Orthorhombic In3GaSbBi3 from first principles

The starting structure is that of InBi (P4/nmm), with 1/4 of the Bi replaced by Sb and 1/4 of the In replaced by Ga in one ordered arrangement.

VASP relaxed the cell in rev-vdW-DF2, with PBE PAW potentials (Ga_d, In_d, Sb, Bi_d), a 450 eV cutoff, Gaussian smearing of 0.1 eV. That geometry also served for r2SCAN+D3(BJ) (VASP).

Computing times, on virtual CPUs of a shared Intel Xeon server
Method | k-points | One run
rev-vdW-DF2 (VASP) | 8×8×4 | 2.9 min on 4 CPUs
r2SCAN+D3(BJ) (VASP) | 8×8×4 | 6.3 min on 6 CPUs
One run is the wall time to compute the 8-atom cell from scratch, at fixed geometry with those k-points, plus any analysis of its bands, orbitals and charges, which differs between methods.

The density of states is a broadened average over interpolated bands, and can be 20% or more from the value at the Fermi level itself.

The crystal is orthorhombic (Pmm2). Its primitive cell in fractional coordinates:
a, b, c = 4.885, 4.874, 9.729 Å; α, β, γ = 90°, 90°, 90°
Ga 0.5 0.5 0.5057
In 0.5 0.5 0.9967
In 0 0 0.9976
In 0 0 0.505
Sb 0.5 0 0.687
Bi 0.5 0 0.205
Bi 0 0.5 0.3097
Bi 0 0.5 0.7933

Property | rev-vdW-DF2 | r2SCAN+D3(BJ)
Formation energy (eV/atom) | 0.015 | n/a
Density of states within 0.4 eV of E_F (states/eV per atom) | 0.39 | 0.34